Relaxed structures: InGaAl2O6

In InGaAl2O6, every In atom was replaced by Sc or Lu. Each began in the structure of InGaAl2O6, and the atoms and the lattice relaxed within its symmetry.

ScGaAl2O6 (R3), relaxed in PBE (VASP):
{"group": "R3", "cell": {"a": 5.001, "c": 13.674}, "sites": [["Al", "3a", 0, 0, 0.153], ["Al", "3a", 0, 0, 0.848], ["Ga", "3a", 0, 0, 0.3609], ["O", "9b", 0.0082, 0.695, 0.7547], ["O", "9b", 0.0502, 0.3542, 0.9121], ["Sc", "3a", 0, 0, 0.638]]}
